Computed properties of SrAgSb (P-6m2)

This crystal was built from SrPtSb (P-6m2) by replacing Pt by Ag.

Method
Structure relaxed by r2SCAN in our DFT code. Relaxed separately: PBEsol (our DFT code).

Computing times, on virtual CPUs of a shared AMD EPYC server
Method | k-points | One run
r2SCAN (our DFT code) | 9×9×8 | 30 s on 1 CPU
PBEsol (our DFT code) | 9×9×8 | 26 s on 1 CPU
TM (VASP) | 9×9×8 | not given
SCAN (GPAW) | 9×9×8 | not given
HSE06 (our DFT code) | 7×7×7 | 59 s on 2 CPUs
RPA@r2SCAN (VASP) | n/a | not given
One run is the wall time to compute the 3-atom cell from scratch, at fixed geometry with those k-points, plus any analysis of its bands, orbitals and charges, which differs between methods. The RPA's time for a cell covers about twenty starts of its program, on the primitive cell and several k-meshes, which count as one run.

The plasma energy is the unscreened one, from the bands' slopes on the Fermi surface, which was sampled on a fine grid of its own, and not on the k-mesh. It is not the plasmon's energy, which is shifted by transitions between bands. Among metals that have been measured, Drude fits to optical data mostly come within 10% of such values for simple and noble metals. They are up to about 40% lower for transition metals and their compounds, and lower still for strongly correlated ones. The mean over directions is a root mean square. The product ρλ of resistivity and mean free path follows from the Fermi surface alone, which was sampled on a fine grid of its own, and not on the k-mesh. It assumes one mean free path λ for all electrons, and gives neither ρ nor λ by itself. The smaller it is, the less resistivity a thin film's or wire's surfaces add. As a guide to real films it is rough: among metals that have been measured, fits to resistivity against thickness match it for some, and are larger for most, at times tenfold. The mean over directions is a harmonic one.

Structure
The crystal is hexagonal (P-6m2). Its primitive cell in POSCAR format:
SrAgSb
1.0
4.725 0 0
-2.3625 4.092 0
0 0 4.5391
Sr Sb Ag
1 1 1
Direct
0 0 0
0.6667 0.3333 0.5
0.3333 0.6667 0.5

Stability
At 0 K, r2SCAN finds no imaginary vibration in a supercell of 81 atoms. The RPA's numerical error is about 5 meV per atom in a crystal with a clear gap and 15 in one without, or at times three times that, so it doesn't resolve smaller differences. In RPA@r2SCAN (VASP), at the r2SCAN geometry, this crystal's formation energy from the elements is −0.775 eV/atom.

Properties
Property | Method and value
Formation energy (eV/atom) | r2SCAN gives −0.820, PBEsol gives −0.708
Volume per atom (Å³) | r2SCAN gives 29.25, PBEsol gives 28.16
Drude plasma energy (mean over directions), in eV | PBEsol gives 1.99
Resistivity times mean free path, ρλ (mean over directions), in 10⁻¹⁶ Ω m² | PBEsol gives 64.2

It has no band gap in r2SCAN, and the states at the Fermi level are mainly Sb p, Sr d, Ag p and Sr s. It has none in HSE06 either.

Experiment
A sample of this composition has been made, with a cell that fits P63/mmc (Devi et al., 2020).